Trigonal Ti6Fe7 from first principles

This crystal was derived from Ti6Cr7 (R-3m) by replacing Cr by Fe.

VASP relaxed the cell in PBEsol, with PBE PAW potentials (Ti_sv, Fe), a 500 eV cutoff, Gaussian smearing of 0.1 eV. A copy was also relaxed with the machine-learned potential MACE-MPA-0.

Computing times, on virtual CPUs of a shared Intel Xeon server
Method | k-points | One run
PBEsol (VASP) | 8×8×8 | 3.9 min on 16 CPUs
r2SCAN (VASP) | 8×8×8 | 6 min on 12 CPUs
r2SCAN-L (VASP) | 8×8×8 | 8.8 min on 12 CPUs
MACE-MPA-0 | n/a | under 1 s on 1 CPU
One run is the wall time to compute the 13-atom cell from scratch, at fixed geometry with those k-points, plus any analysis of its bands, orbitals and charges, which differs between methods.

The density of states is a broadened average over interpolated bands, and can be 20% or more from the value at the Fermi level itself. The spins were started parallel, and another order may lie lower.

Property | PBEsol | MACE-MPA-0
Formation energy (eV/atom) | −0.308 | −0.231
Spin moment per atom (μB) | 0.39 | n/a
Volume per atom (Å³) | 12.68 | 13.51
Bulk modulus (GPa) | n/a | 138
Density of states within 0.4 eV of E_F (states/eV per atom) | 1.16 | n/a

It has no band gap in PBEsol, and the states at the Fermi level are mainly Fe d and Ti d.

At 0 K, MACE-MPA-0 finds no imaginary vibration in a supercell of 52 atoms.

The crystal is trigonal (R-3m). Its primitive cell in extended XYZ format, in Å:
13
Lattice="4.6878 0 0 -2.3439 -4.0598 0 0 2.7065 -8.6587" pbc="T T T"
Ti 2.344 -1.353 -4.34
Ti 0 0 -4.318
Ti 2.344 1.353 -8.287
Ti 0 -2.707 -0.372
Ti 2.344 1.353 -5.61
Ti 0 -2.707 -3.048
Fe 0 0 0
Fe 1.162 -0.671 -6.73
Fe 1.182 -0.683 -1.929
Fe 0 1.341 -6.73
Fe 2.344 -2.695 -1.929
Fe -1.162 -0.671 -6.73
Fe 3.506 -0.683 -1.929